Crystal record: Rb2Na4Ag2S3O (Pm)

Rb2Na4Ag2S3O was modelled from RbNa2AuO2 (Pnnm) by replacing Au by Ag, then replacing 75% of the O by S in an ordered pattern. Relaxed with PBEsol (VASP) in place of PBEsol (our DFT code), this cell has proportions that differ by 12%, so its geometry is uncertain.

Structure relaxed by r2SCAN in our DFT code. Relaxed separately: the hybrid HSE06 (our DFT code), PBEsol (our DFT code) and the hybrid PBE0+SOC (our DFT code).

Computing times, on virtual CPUs of a shared AMD EPYC server
Method | k-points | One run
r2SCAN (our DFT code) | 5×3×7 | 2.2 min on 1 CPU
PBEsol (our DFT code) | 5×3×7 | 68 s on 1 CPU
r2SCAN+D3(BJ) (our DFT code) | 5×3×7 | 83 s on 1 CPU
PBE0+SOC (our DFT code) | 3×2×4 | 3.9 min on 8 CPUs
HSE06 (our DFT code) | 3×2×4 | 68 s on 2 CPUs
One run is the wall time to compute the 12-atom cell from scratch, at fixed geometry with those k-points, plus any analysis of its bands, orbitals and charges, which differs between methods. Semilocal runs correct the energies, forces and stresses of PBE0+SOC (our DFT code) and HSE06 (our DFT code) for a coarse k-mesh, and a single run's time leaves them out.

The formation energy's elemental references include the S8 molecule. PBE0 is a global hybrid on PBE. PBE0 typically makes a semiconductor's gap 0.5 eV too wide. The HSE06 k-mesh is coarse, which can put its gap about 0.05 eV off. A review of the runs doubts the mean electronic permittivity, volume per atom and band gap from PBEsol (our DFT code), as the cell may not be fully relaxed.

Property | r2SCAN | HSE06 | PBEsol | PBE0+SOC
Band gap (eV) | 2.31 | 2.96 | 1.81 | 3.65
Formation energy (eV/atom) | −1.009 | −0.924 | −0.858 | n/a
Volume per atom (Å³) | 26.43 | 27.21 | 26.56 | 27.14
Mean static permittivity | 8.7 | n/a | n/a | n/a
Bulk modulus (GPa) | n/a | 18 | 17 | n/a
Harmonic-mean electron mass (m_e) | 0.580 | 0.519 | 0.526 | n/a
Mean electronic permittivity | 3.45 | n/a | 3.68 | n/a
Shear modulus (GPa) | n/a | 5 | 6 | n/a

In r2SCAN the gap is indirect; the valence edge is mainly O p and S p. Local-orbital LDA in the program SIESTA has no result, as its relaxation didn't settle in 14 steps.

At 0 K, r2SCAN finds no imaginary vibration at the zone centre, though PBEsol finds a vibration that is very soft or unstable.

The crystal is monoclinic (Pm). Its primitive cell in fractional coordinates:
a, b, c = 6.548, 10.424, 4.649 Å; α, β, γ = 90°, 90°, 91.83°
S 0.2294 0.6279 0
S 0.731 0.852 0.5
S 0.2804 0.1898 0.5
O 0.7926 0.3041 0
Na 0.4727 0.2399 0
Na 0.5523 0.789 0
Na 0.8789 0.2732 0.5
Na 0.0683 0.7125 0.5
Rb 0.9843 0.0417 0
Rb 0.5179 0.4964 0.5
Ag 0.9939 0.4562 0
Ag 0.4983 0.0172 0.5